Computed properties of Ir2PdNiSi3Ge (Pm)

Ir2PdNiSi3Ge was modelled from Pt2PdNiSi4 (Pm; itself made from NiSi by substitution) by replacing Pt by Ir, then replacing 25% of the Si by Ge in an ordered pattern.

Method
PBEsol: plane-wave DFT (VASP), gave the structure
MACE-MPA-0: machine-learned potential, relaxed for itself

Computing times, on virtual CPUs of a shared server
Method | k-points | One run
PBEsol (VASP) | 7×11×6 | 3.8 min on 2 CPUs
MACE-MPA-0 | n/a | under 1 s on 1 CPU
One run is the wall time to compute the 8-atom cell from scratch, at fixed geometry with those k-points, plus any analysis of its bands, orbitals and charges, which differs between methods.

The density of states is a broadened average over interpolated bands, and can be 20% or more from the value at the Fermi level itself. The properties listed below are for a state with no moment on Ni.

Structure
The crystal is monoclinic (Pm). Its primitive cell in extended XYZ format, in Å:
8
Lattice="5.4248 0 -0.007 0 3.4603 0 -0.0319 0 5.9902" pbc="T T T"
Ge 4.459 1.73 3.43
Si 0.924 0 2.512
Si 1.67 1.73 5.512
Si 3.731 0 0.455
Ni 5.417 1.73 1.156
Pd 2.656 1.73 1.779
Ir 2.69 0 4.192
Ir 0.025 0 4.897

Stability
At 0 K, MACE-MPA-0 finds no imaginary vibration in a supercell of 16 atoms. Its PBEsol energy of mixing from Ir2PdNiSi4 and Ir2PdNiGe4 in the Pm structure is +16 meV/atom.

Properties
Property | Method and value
Formation energy (eV/atom) | PBEsol gives −0.591, MACE-MPA-0 gives −0.521
Volume per atom (Å³) | PBEsol gives 14.06, MACE-MPA-0 gives 14.39
Bulk modulus (GPa) | MACE-MPA-0 gives 173
Density of states within 0.4 eV of E_F (states/eV per atom) | PBEsol gives 0.27

It has no band gap in PBEsol.